Relaxed structures: GeSi3O8

One point defect at a time was put into GeSi3O8: O vacancy (site 3 of 4); Ge-on-Si antisite (site 1 of 2); Si vacancy (site 2 of 2). The perfect cell has 24 atoms. Its lattice was held, and the atoms relaxed.

A neutral O vacancy (site 3 of 4) in GeSi3O8 (C2), 24-atom cell, relaxed in PBEsol:
23
Lattice="0 7.0967 0 -7.1021 0 0.0167 3.5345 -3.5483 6.99" pbc="T T T"
Si -3.67 5.77 0.18
O -6.041 0.946 0.784
O -0.949 2.705 0.99
O -2.743 4.691 0.956
Si -5.361 -0.296 1.573
Si -2.087 3.505 1.827
O 0.534 5.753 1.954
O -3.327 2.533 2.244
O -4.816 0.252 3.02
O -1.46 4.146 3.188
Ge -0.009 5.075 3.476
Ge -3.677 1.453 3.566
O -2.213 0.559 3.873
O 1.219 3.93 3.938
O -0.303 -0.935 4.821
O -4.265 2.214 5.033
Si -1.455 0.144 5.247
Si 1.95 3.557 5.337
O 2.902 -2.306 5.767
O -0.795 1.479 5.879
O -2.486 -0.421 6.357
O 0.892 3.338 6.555
Si -3.45 -1.546 6.998

A neutral Ge-on-Si antisite (site 1 of 2) in GeSi3O8 (C2), 24-atom cell, relaxed in PBEsol:
24
Lattice="0 7.0967 0 -7.1021 0 0.0167 3.5345 -3.5483 6.99" pbc="T T T"
Si -0.034 2.161 0.004
Si -3.508 5.789 0.022
O -1.291 3.055 0.49
O -4.722 6.72 0.554
O 0.417 1.212 1.234
O -3.025 4.854 1.251
Si -5.749 -0.008 1.749
Si -2.206 3.544 1.728
O -3.288 2.388 2.104
O 0.397 5.815 2.07
O -4.99 0.397 3.129
O -1.34 3.862 3.069
Ge -3.611 1.4 3.501
Ge 0.021 4.875 3.487
O -2.25 0.333 3.782
O 1.374 3.847 3.895
O -0.303 -1.325 4.95
O -3.914 2.302 4.967
Ge -1.385 0.013 5.268
Si 2.196 3.559 5.27
O -4.005 -2.251 5.697
O -0.421 1.394 5.703
O 1.24 3.203 6.529
O -2.396 -0.367 6.632

A neutral Si vacancy (site 2 of 2) in GeSi3O8 (C2), 24-atom cell, spin-polarized, relaxed in PBEsol:
{"group": "C2", "cell": {"a": 15.666, "b": 7.097, "c": 7.102, "beta": 116.69}, "sites": [["Ge", "4c", 0.2473, 0.7115, 0.2405], ["O", "4c", 0.0007, 0.9481, 0.6603], ["O", "4c", 0.0498, 0.4136, 0.2074], ["O", "4c", 0.068, 0.6827, 0.5037], ["O", "4c", 0.0831, 0.1518, 0.9877], ["O", "4c", 0.1425, 0.7929, 0.0277], ["O", "4c", 0.1604, 0.3719, 0.6271], ["O", "4c", 0.2003, 0.0292, 0.8352], ["O", "4c", 0.2121, 0.6129, 0.4189], ["Si", "2a", 0, 0.2812, 0], ["Si", "4c", 0.1077, 0.9758, 0.8706], ["Si", "4c", 0.1197, 0.5157, 0.4264]]}
